Computed properties of HfTa3CN3 (Amm2)

This crystal was built from HfZr3CN3 (Amm2; itself made from ZrN by substitution) by replacing Zr by Ta.

Method
The geometry is from PBEsol (VASP, 520 eV cutoff) under symmetry constraints. Values from the machine-learned potential PET-OMat-S follow a separate relaxation.

Computing times, on virtual CPUs of a shared Intel Xeon (Granite Rapids) server
Method | k-points | One run
PBEsol (VASP) | 11×7×7 | not given
r2SCAN (our DFT code) | 11×7×7 | 3.1 min on 1 CPU
PET-OMat-S | n/a | under 1 s on 1 CPU
One run is the wall time to compute the 8-atom cell from scratch, at fixed geometry with those k-points, plus any analysis of its bands, orbitals and charges, which differs between methods.

The density of states is a broadened average over interpolated bands, and can be 20% or more from the value at the Fermi level itself. The formation energy's elemental references include diamond-cubic C.

Structure
data_HfTa3CN3
_symmetry_space_group_name_H-M 'Amm2'
_symmetry_Int_Tables_number 38
_cell_length_a 3.124
_cell_length_b 6.257
_cell_length_c 8.887
_cell_angle_alpha 90
_cell_angle_beta 90
_cell_angle_gamma 90
loop_
_atom_site_label
_atom_site_fract_x
_atom_site_fract_y
_atom_site_fract_z
C1 0.5 0 0.497
N1 0 0.2527 0.2539
N2 0.5 0 0.9957
Ta1 0 0.2638 0.004
Ta2 0.5 0 0.7415
Hf1 0.5 0 0.2501

Properties
Property | Method and value
Formation energy (eV/atom) | PBEsol gives −1.226, PET-OMat-S gives −1.102
Volume per atom (Å³) | PBEsol gives 10.86, PET-OMat-S gives 11.17
Bulk modulus (GPa) | PET-OMat-S gives 296
Density of states at E_F (states/eV per atom) | PBEsol gives 0.29

It has no band gap in PBEsol, and the states at the Fermi level are mainly Ta d.

Stability
At 0 K, PET-OMat-S finds no imaginary vibration in a supercell of 64 atoms.